MnCo3PtNi3 (P-4m2)

The starting structure is that of MnNi3 (Pm-3m), with half of the Ni replaced by Co and half of the Mn replaced by Pt in one ordered arrangement.

Method
Structure relaxed by PBEsol in the program GPAW. Also run on that structure: TPSS (VASP). Relaxed separately: the machine-learned potential MACE-MPA-0.

Computing times, on virtual CPUs of a shared Intel Xeon server
Method | k-points | One run
PBEsol (GPAW) | 10×10×5 | 5.1 min on 8 CPUs
TPSS (VASP) | 10×10×5 | not given
MACE-MPA-0 | n/a | under 1 s on 1 CPU
One run is the wall time to compute the 8-atom cell from scratch, at fixed geometry with those k-points, plus any analysis of its bands, orbitals and charges, which differs between methods.

The formation energy's elemental references include antiferromagnetic fcc Mn. The density of states is a broadened average over interpolated bands, and can be 20% or more from the value at the Fermi level itself. Bulk MnCo3PtNi3 was computed with parallel spins. At its relaxed geometry under PBEsol, the lower of two antiparallel starts ends within 15 meV per magnetic atom, so the true order is left open.

Structure
The crystal is tetragonal (P-4m2). Its primitive cell in fractional coordinates:
a, b, c = 3.556, 3.556, 7.111 Å; α, β, γ = 90°, 90°, 90°
Mn 0 0 0.5
Co 0.5 0 0.2572
Co 0.5 0.5 0.5
Co 0 0.5 0.7428
Ni 0.5 0.5 0
Ni 0 0.5 0.257
Ni 0.5 0 0.743
Pt 0 0 0

Stability
At 0 K, MACE-MPA-0 finds no imaginary vibration in a supercell of 32 atoms.

Properties
Property | PBEsol | MACE-MPA-0 | TPSS
Formation energy (eV/atom) | 0.006 | −0.027 | n/a
Spin moment per atom (μB) | 1.15 | n/a | 1.25
Volume per atom (Å³) | 11.24 | 11.80 | n/a
Bulk modulus (GPa) | n/a | 185 | n/a
Density of states at E_F (states/eV per atom) | 1.49 | n/a | 1.29

It has no band gap in PBEsol, and the states at the Fermi level are mainly Co d and Ni d.